Relaxed structures: Sr2MgGe2O7

A uniaxial stress strained Sr2MgGe2O7 along [001]. Positive strain is tensile. Indices refer to the conventional cell of the ordered crystal (P-421m). The atoms and the rest of the lattice relaxed, so that the only stress is the imposed one.

Sr2MgGe2O7 (P-421m), relaxed in r2SCAN (VASP):
{"group": "P-42_1m", "cell": {"a": 8.181, "c": 5.325}, "sites": [["Ge", "4e", 0.1428, 0.6428, 0.0497], ["Mg", "2a", 0, 0, 0], ["O", "2c", 0, 0.5, 0.1827], ["O", "4e", 0.1382, 0.6382, 0.7249], ["O", "8f", 0.0815, 0.822, 0.2045], ["Sr", "4e", 0.1651, 0.3349, 0.5083]]}

Sr2MgGe2O7 (P-421m), relaxed in PBEsol (VASP):
{"group": "P-42_1m", "cell": {"a": 8.167, "c": 5.307}, "sites": [["Ge", "4e", 0.143, 0.643, 0.0505], ["Mg", "2a", 0, 0, 0], ["O", "2c", 0, 0.5, 0.1868], ["O", "4e", 0.1383, 0.6383, 0.7239], ["O", "8f", 0.0819, 0.8225, 0.208], ["Sr", "4e", 0.1652, 0.3348, 0.5087]]}

Sr2MgGe2O7 (P-421m), -0.5% uniaxial strain along [001], relaxed in r2SCAN (VASP):
{"group": "P-42_1m", "cell": {"a": 8.191, "c": 5.299}, "sites": [["Ge", "4e", 0.1429, 0.6429, 0.0494], ["Mg", "2a", 0, 0, 0], ["O", "2c", 0, 0.5, 0.182], ["O", "4e", 0.1382, 0.6382, 0.7231], ["O", "8f", 0.0815, 0.8219, 0.2046], ["Sr", "4e", 0.1649, 0.3351, 0.5081]]}

Sr2MgGe2O7 (P-421m), -0.5% uniaxial strain along [001], relaxed in PBEsol (VASP):
{"group": "P-42_1m", "cell": {"a": 8.177, "c": 5.281}, "sites": [["Ge", "4e", 0.143, 0.643, 0.0504], ["Mg", "2a", 0, 0, 0], ["O", "2c", 0, 0.5, 0.1868], ["O", "4e", 0.1381, 0.6381, 0.7224], ["O", "8f", 0.0818, 0.8223, 0.2081], ["Sr", "4e", 0.165, 0.335, 0.5087]]}

Sr2MgGe2O7 (P-421m), +0.5% uniaxial strain along [001], relaxed in r2SCAN (VASP):
{"group": "P-42_1m", "cell": {"a": 8.171, "c": 5.352}, "sites": [["Ge", "4e", 0.1429, 0.6429, 0.05], ["Mg", "2a", 0, 0, 0], ["O", "2c", 0, 0.5, 0.1829], ["O", "4e", 0.1384, 0.6384, 0.7265], ["O", "8f", 0.0816, 0.8222, 0.2045], ["Sr", "4e", 0.1652, 0.3348, 0.5083]]}

Sr2MgGe2O7 (P-421m), +0.5% uniaxial strain along [001], relaxed in PBEsol (VASP):
{"group": "P-42_1m", "cell": {"a": 8.157, "c": 5.334}, "sites": [["Ge", "4e", 0.1431, 0.6431, 0.0506], ["Mg", "2a", 0, 0, 0], ["O", "2c", 0, 0.5, 0.1869], ["O", "4e", 0.1385, 0.6385, 0.7254], ["O", "8f", 0.082, 0.8227, 0.2079], ["Sr", "4e", 0.1653, 0.3347, 0.5087]]}

Sr2MgGe2O7 (P-421m), +1% uniaxial strain along [001], relaxed in r2SCAN (VASP):
{"group": "P-42_1m", "cell": {"a": 8.161, "c": 5.378}, "sites": [["Ge", "4e", 0.143, 0.643, 0.0502], ["Mg", "2a", 0, 0, 0], ["O", "2c", 0, 0.5, 0.1831], ["O", "4e", 0.1386, 0.6386, 0.7282], ["O", "8f", 0.0817, 0.8224, 0.2044], ["Sr", "4e", 0.1654, 0.3346, 0.5083]]}

Sr2MgGe2O7 (P-421m), +1% uniaxial strain along [001], relaxed in PBEsol (VASP):
{"group": "P-42_1m", "cell": {"a": 8.146, "c": 5.36}, "sites": [["Ge", "4e", 0.1432, 0.6432, 0.0507], ["Mg", "2a", 0, 0, 0], ["O", "2c", 0, 0.5, 0.1869], ["O", "4e", 0.1387, 0.6387, 0.727], ["O", "8f", 0.0821, 0.8229, 0.2078], ["Sr", "4e", 0.1655, 0.3345, 0.5087]]}

Sr2MgGe2O7 (P-421m), +1% uniaxial strain along [001], other dimensions held, relaxed in r2SCAN (VASP):
{"group": "P-42_1m", "cell": {"a": 8.181, "c": 5.378}, "sites": [["Ge", "4e", 0.1428, 0.6428, 0.0501], ["Mg", "2a", 0, 0, 0], ["O", "2c", 0, 0.5, 0.1831], ["O", "4e", 0.1384, 0.6384, 0.728], ["O", "8f", 0.0818, 0.8222, 0.2038], ["Sr", "4e", 0.1654, 0.3346, 0.5086]]}

Sr2MgGe2O7 (P-421m), +1% uniaxial strain along [001], other dimensions held, relaxed in PBEsol (VASP):
{"group": "P-42_1m", "cell": {"a": 8.167, "c": 5.36}, "sites": [["Ge", "4e", 0.143, 0.643, 0.0507], ["Mg", "2a", 0, 0, 0], ["O", "2c", 0, 0.5, 0.187], ["O", "4e", 0.1385, 0.6385, 0.7269], ["O", "8f", 0.0822, 0.8226, 0.2072], ["Sr", "4e", 0.1655, 0.3345, 0.509]]}
